Computed properties of Rb3NaS2 (P-4m2)

Rb3NaS2 was modelled from Cs3KS2 (P-4m2) by replacing K by Na, then replacing Cs by Rb.

VASP relaxed the cell in r2SCAN, with PBE PAW potentials (Na_pv, S, Rb_sv), a 450 eV cutoff, Gaussian smearing of 0.02 eV. That geometry also served for the hybrid HSE06 (VASP). A copy was also relaxed with PBEsol (VASP).

Computing times, on virtual CPUs of a shared Intel Xeon server
Method | k-points | One run
r2SCAN (VASP) | 5×5×4 | not given
r2SCAN (GPAW) | 5×5×4 | 1.8 min on 2 CPUs
PBEsol (VASP) | 5×5×4 | not given
TPSS (Quantum ESPRESSO) | 5×5×4 | not given
PBEsol0 (VASP) | 3×3×2 | not given
HSE06 (VASP) | 3×3×2 | not given
One run is the wall time to compute the 6-atom cell from scratch, at fixed geometry with those k-points, plus any analysis of its bands, orbitals and charges, which differs between methods.

A machine-learned potential finds that this structure, once disturbed, distorts and gains at least 28 meV per atom. The formation energy's elemental references include the S8 molecule.

The crystal is tetragonal, P-4m2 (No. 115), with a = 5.328 Å, c = 7.516 Å. Its sites are S 2g (1/2, 0, 0.266); Na 1d (0, 0, 1/2); Rb 1a (0, 0, 0), 1b (1/2, 1/2, 0), 1c (1/2, 1/2, 1/2).

Property | Method and value
Band gap (eV) | r2SCAN gives 2.23, HSE06 gives 2.78, PBEsol gives 1.81
Formation energy (eV/atom) | r2SCAN gives −1.159, PBEsol gives −0.982
Volume per atom (Å³) | r2SCAN gives 35.56, PBEsol gives 34.43
Harmonic-mean electron mass (m_e) | r2SCAN gives 0.353, PBEsol gives 0.329
Harmonic-mean hole mass (m_e) | r2SCAN gives 2.66, PBEsol gives 2.41
Long-wavelength refractive index | PBEsol gives 1.84

In r2SCAN the gap is indirect; the valence edge is mainly S p; the conduction edge is mainly S s, Rb s and Na s. HLE16 in the program VASP disagrees on the harmonic-mean hole mass, giving 4.23 m_e.

At 0 K, PBEsol finds a vibration that is very soft or unstable, though local-orbital PBEsol in the program SIESTA finds no imaginary vibration at the zone centre.